Computed properties of BeZnS2 (P63mc)

This crystal was derived from HgZnS2 (P63mc; itself made from ZnS by substitution) by replacing Hg by Be.

How was it computed?
We optimised the atoms and lattice with plane-wave PBEsol in VASP, keeping the symmetry. We then ran the hybrid HSE06@PBE (GPAW) on the result. For comparison we relaxed it with the machine-learned potential PET-OMat-S.

Computing times, on virtual CPUs of a shared Intel Xeon server
Method | k-points | One run
PBEsol (VASP) | 9×9×2 | not given
revTPSS (VASP) | 9×9×2 | not given
HSE06@PBE (GPAW) | 5×5×1 | 32 s on 2 CPUs
PET-OMat-S | n/a | under 1 s on 1 CPU
One run is the wall time to compute the 8-atom cell from scratch, at fixed geometry with those k-points, plus any analysis of its bands, orbitals and charges, which differs between methods.

The formation energy's elemental references include the S8 molecule. For the thermal conductivity, force constants were fitted to randomly displaced supercells, with k-meshes of their own, for the phonons' Boltzmann equation with three-phonon, four-phonon and isotope scattering. The crystal is perfect, ordered and at its 0 K volume, and conduction by electrons is left out. With PBEsol, half of 51 measured crystals came within a fifth and nine in ten within a factor of 1.7, not counting the softest and most anharmonic, for which no value is given. A random alloy can conduct several times less than an ordered one. A learned potential lacks long-range dipole forces, and is typically 10 to 25% from DFT.

Where are the atoms?
The crystal is hexagonal (P63mc). Its primitive cell in extended XYZ format, in Å:
8
Lattice="3.5989 0 0 -1.7994 3.1167 0 0 0 11.905" pbc="T T T"
S 1.799 1.039 11.022
S 0 2.078 5.069
S 0 0 8.287
S 0 0 2.335
Zn 0 0 5.986
Zn 0 0 0.034
Be 1.799 1.039 8.932
Be 0 2.078 2.979

What is known of its stability?
At 0 K, PBEsol finds no imaginary vibration at the zone centre.

What does the calculation predict?
Method | Band gap (eV) | Formation energy (eV/atom) | Volume per atom (Å³) | Mean lattice thermal conductivity at 300 K (W/(m K))
PBEsol | 2.71 | −0.905 | 16.69 | 28.04
HSE06@PBE | 3.95 | n/a | n/a | n/a
PET-OMat-S | n/a | −0.891 | 17.30 | 22.69

In PBEsol the gap is indirect; the valence edge is mainly S p.